Crystal record: SnGeSi4 (C2221)

SnGeSi4 was derived from SnGeSi4 (Imm2; itself made from Si by substitution) by rearranging the Ge and Sn atoms into a pattern of space group C2221.

PBEsol: plane-wave DFT (VASP), gave the structure
PBE0: hybrid DFT (VASP), at the PBEsol geometry
PET-MAD-S 1.6: machine-learned potential, relaxed for itself
GLLB-SC: DFT with a model potential (GPAW), at the PBEsol geometry

Computing times, on virtual CPUs of a shared server
Method | k-points | One run
PBEsol (VASP) | 5×5×5 | not given
GLLB-SC (GPAW) | 5×5×5 | 6.7 min on 2 CPUs
PBE0 (VASP) | 3×3×3 | not given
PET-MAD-S 1.6 | n/a | 1.5 s on 1 CPU
One run is the wall time to compute the 12-atom cell from scratch, at fixed geometry with those k-points, plus any analysis of its bands, orbitals and charges, which differs between methods.

In PBEsol, the conduction edge lies off the points of symmetry and was only roughly located, which at times puts the electron mass 10% or more off.

Orthorhombic, C2221 (No. 20), with a = 5.658 Å, b = 16.922 Å, c = 5.648 Å
Si 4a (0.271, 0, 0), 8c (0.261, 0.1730, 0.482), 4b (0, 0.2521, 1/4)
Ge 4b (0, 0.5850, 1/4)
Sn 4b (0, 0.0875, 3/4)

Band gap (eV): PBEsol gives 0.32, PBE0 gives 1.60, GLLB-SC gives 0.77
Formation energy (eV/atom): PBEsol gives 0.077, PET-MAD-S 1.6 gives 0.085
Volume per atom (Å³): PBEsol gives 22.53, PET-MAD-S 1.6 gives 22.78
Bulk modulus (GPa): PET-MAD-S 1.6 gives 75
Harmonic-mean electron mass (m_e): PBEsol gives 0.264, GLLB-SC gives 0.278
Harmonic-mean hole mass (m_e): PBEsol gives 0.16, GLLB-SC gives 0.18

In PBEsol the gap is indirect; the conduction edge is mainly Si p and Si s.

At 0 K, PET-MAD-S 1.6 finds no imaginary vibration in a supercell of 48 atoms. In PBEsol it is unstable against its elements.